Relaxed structures: Sr3Hg2Sn2

In Sr3Hg2Sn2, a fraction x of the Sn atoms was replaced by Ge. Every composition used one cell of 14 atoms with 4 of these sites, and the atoms and the lattice relaxed.

Sr3Hg2Ge2 (Immm), relaxed in PBEsol (GPAW):
{"group": "Immm", "cell": {"a": 4.484, "b": 4.685, "c": 19.543}, "sites": [["Ge", "4j", 0, 0.5, 0.1448], ["Hg", "4i", 0, 0, 0.4294], ["Sr", "2a", 0, 0, 0], ["Sr", "4j", 0, 0.5, 0.3136]]}
